Tetragonal Ba2LuAg3O6 from first principles

The starting structure is that of LuBa2Cu3O6 (P4/mmm), with Cu replaced by Ag.

PBEsol: plane-wave DFT (VASP), gave the structure
SevenNet-l3i5: machine-learned potential, relaxed for itself

Computing times, on virtual CPUs of a shared server
Method | k-points | One run
PBEsol (VASP) | 7×7×3 | 2 min on 2 CPUs
r2SCAN (VASP) | 7×7×3 | 5.2 min on 2 CPUs
SevenNet-l3i5 | n/a | under 1 s on 1 CPU
One run is the wall time to compute the 12-atom cell from scratch, at fixed geometry with those k-points, plus any analysis of its bands, orbitals and charges, which differs between methods.

A machine-learned potential finds that this structure, once disturbed, distorts and gains at least 65 meV per atom. The density of states is a broadened average over interpolated bands, and can be 20% or more from the value at the Fermi level itself. The orbitals' densities at the program's own Fermi level add up to more than the PBEsol density of states. Two such values in three are over 10% too low, and some by half. PBEsol (VASP): With the Lu_3 pseudopotential, Lu's bonds to O and F come out up to about 1% shorter than in all-electron runs with the same functional, and volumes up to 4% smaller.

The crystal is tetragonal (P4/mmm). Its primitive cell in extended XYZ format, in Å:
12
Lattice="4.0113 0 0 0 4.0113 0 0 0 12.3232" pbc="T T T"
O 2.006 0 7.499
O 0 2.006 7.499
O 2.006 0 4.824
O 0 2.006 4.824
O 0 0 2.008
O 0 0 10.316
Ag 0 0 0
Ag 0 0 4.53
Ag 0 0 7.794
Ba 2.006 2.006 2.515
Ba 2.006 2.006 9.808
Lu 2.006 2.006 6.162

Method | Formation energy (eV/atom) | Volume per atom (Å³) | Density of states within 0.4 eV of E_F (states/eV per atom)
PBEsol | −1.665 | 16.52 | 0.11
SevenNet-l3i5 | −1.561 | 17.39 | n/a

It has no band gap in PBEsol, and the states at the Fermi level are mainly Ag d and O p.

At 0 K, SevenNet-l3i5 finds it unstable, with imaginary vibration at the zone centre (down to 92i cm⁻¹).